Relaxed structures: Rh3Ga4

One point defect at a time was put into Rh3Ga4: Ga vacancy (11-fold site); Rh vacancy (14-fold site); Rh vacancy (11-fold site). The perfect cell has 28 atoms. Its lattice was held, and the atoms relaxed.

A neutral Ga vacancy (11-fold site) in Rh3Ga4 (R-3m), 28-atom cell, relaxed in r2SCAN:
{"group": "R3m", "cell": {"a": 8.408, "c": 20.304}, "sites": [["Ga", "3a", 0, 0, 0.1214], ["Ga", "3a", 0, 0, 0.6296], ["Ga", "3a", 0, 0, 0.8819], ["Ga", "9b", 0.0003, 0.5002, 0.8817], ["Ga", "9b", 0.0015, 0.5007, 0.3707], ["Ga", "9b", 0.0098, 0.5049, 0.1149], ["Ga", "9b", 0.1671, 0.3341, 0.9635], ["Rh", "3a", 0, 0, 0.248], ["Rh", "3a", 0, 0, 0.5017], ["Rh", "3a", 0, 0, 0.753], ["Rh", "9b", 0.0003, 0.5002, 0.247], ["Rh", "9b", 0.0037, 0.5019, 0.5011], ["Rh", "9b", 0.0083, 0.5041, 0.7525]]}

A neutral Ga vacancy (11-fold site) in Rh3Ga4 (R-3m), 28-atom cell, relaxed in PBEsol:
{"group": "R3m", "cell": {"a": 8.386, "c": 20.222}, "sites": [["Ga", "3a", 0, 0, 0.1211], ["Ga", "3a", 0, 0, 0.6296], ["Ga", "3a", 0, 0, 0.8824], ["Ga", "9b", 0.0001, 0.5, 0.8818], ["Ga", "9b", 0.0009, 0.5005, 0.3706], ["Ga", "9b", 0.0098, 0.5049, 0.1146], ["Ga", "9b", 0.1684, 0.3368, 0.9638], ["Rh", "3a", 0, 0, 0.2472], ["Rh", "3a", 0, 0, 0.5016], ["Rh", "3a", 0, 0, 0.7532], ["Rh", "9b", 0.0003, 0.5002, 0.2467], ["Rh", "9b", 0.0042, 0.5021, 0.5011], ["Rh", "9b", 0.0086, 0.5043, 0.753]]}

A neutral Rh vacancy (14-fold site) in Rh3Ga4 (R-3m), 28-atom cell, relaxed in r2SCAN:
{"group": "R-3m", "cell": {"a": 8.408, "c": 20.304}, "sites": [["Ga", "6c", 0, 0, 0.1273], ["Ga", "6c", 0, 0, 0.3792], ["Ga", "18h", 0.0077, 0.5038, 0.6181], ["Ga", "18h", 0.0107, 0.5054, 0.8703], ["Rh", "6c", 0, 0, 0.2535], ["Rh", "9e", 0, 0.5, 0], ["Rh", "18h", 0.0048, 0.5024, 0.2526]]}

A neutral Rh vacancy (14-fold site) in Rh3Ga4 (R-3m), 28-atom cell, relaxed in PBEsol:
{"group": "R-3m", "cell": {"a": 8.386, "c": 20.222}, "sites": [["Ga", "6c", 0, 0, 0.1272], ["Ga", "6c", 0, 0, 0.3796], ["Ga", "18h", 0.008, 0.504, 0.6182], ["Ga", "18h", 0.01, 0.505, 0.8703], ["Rh", "6c", 0, 0, 0.2538], ["Rh", "9e", 0, 0.5, 0], ["Rh", "18h", 0.005, 0.5025, 0.2528]]}

A neutral Rh vacancy (11-fold site) in Rh3Ga4 (R-3m), 28-atom cell, relaxed in r2SCAN:
{"group": "R3m", "cell": {"a": 8.408, "c": 20.304}, "sites": [["Ga", "3a", 0, 0, 0.1217], ["Ga", "3a", 0, 0, 0.3725], ["Ga", "3a", 0, 0, 0.6298], ["Ga", "3a", 0, 0, 0.8814], ["Ga", "9b", 0.0005, 0.5002, 0.3705], ["Ga", "9b", 0.0066, 0.5033, 0.8801], ["Ga", "9b", 0.0134, 0.5067, 0.6292], ["Ga", "9b", 0.1669, 0.3339, 0.4518], ["Rh", "3a", 0, 0, 0.5013], ["Rh", "3a", 0, 0, 0.7533], ["Rh", "9b", 0.0027, 0.5014, 0.2466], ["Rh", "9b", 0.168, 0.336, 0.0844], ["Rh", "9b", 0.1702, 0.3405, 0.8352]]}

A neutral Rh vacancy (11-fold site) in Rh3Ga4 (R-3m), 28-atom cell, relaxed in PBEsol:
{"group": "R3m", "cell": {"a": 8.386, "c": 20.222}, "sites": [["Ga", "3a", 0, 0, 0.1222], ["Ga", "3a", 0, 0, 0.3695], ["Ga", "3a", 0, 0, 0.6295], ["Ga", "3a", 0, 0, 0.882], ["Ga", "9b", 0.0002, 0.5001, 0.1181], ["Ga", "9b", 0.0079, 0.504, 0.6292], ["Ga", "9b", 0.0085, 0.5043, 0.881], ["Ga", "9b", 0.1667, 0.3334, 0.7038], ["Rh", "3a", 0, 0, 0.5007], ["Rh", "3a", 0, 0, 0.7534], ["Rh", "9b", 0.0026, 0.5013, 0.2464], ["Rh", "9b", 0.1675, 0.335, 0.0852], ["Rh", "9b", 0.1695, 0.339, 0.8349]]}

A neutral Rh vacancy (11-fold site) in Rh3Ga4 (R-3m), 28-atom cell, relaxed in r2SCAN+SOC:
{"group": "R3m", "cell": {"a": 8.408, "c": 20.305}, "sites": [["Ga", "3a", 0, 0, 0.1216], ["Ga", "3a", 0, 0, 0.3723], ["Ga", "3a", 0, 0, 0.6298], ["Ga", "3a", 0, 0, 0.8815], ["Ga", "9b", 0.0005, 0.5003, 0.3705], ["Ga", "9b", 0.0067, 0.5034, 0.8802], ["Ga", "9b", 0.0131, 0.5066, 0.6292], ["Ga", "9b", 0.1669, 0.3338, 0.4518], ["Rh", "3a", 0, 0, 0.5013], ["Rh", "3a", 0, 0, 0.7533], ["Rh", "9b", 0.0027, 0.5014, 0.2466], ["Rh", "9b", 0.168, 0.3361, 0.0845], ["Rh", "9b", 0.1702, 0.3405, 0.8352]]}
